Relaxed structures: CaCO3

In CaCO3, a fraction x of the Ca atoms was replaced by Cd. Every composition used one cell of 10 atoms with 2 of these sites, and the atoms and the lattice relaxed.

CaCdC2O6 (R-3), relaxed in PBE (ABINIT):
{"group": "R-3", "cell": {"a": 5.022, "c": 16.894}, "sites": [["C", "6c", 0, 0, 0.2524], ["Ca", "3b", 0, 0, 0.5], ["Cd", "3a", 0, 0, 0], ["O", "18f", 0.0002, 0.2578, 0.7483]]}

CaCdC2O6 (R-3), relaxed in PBE+D3 (SIESTA):
{"group": "R-3", "cell": {"a": 5.01, "c": 16.692}, "sites": [["C", "6c", 0, 0, 0.2525], ["Ca", "3b", 0, 0, 0.5], ["Cd", "3a", 0, 0, 0], ["O", "18f", 0.0025, 0.7406, 0.2519]]}
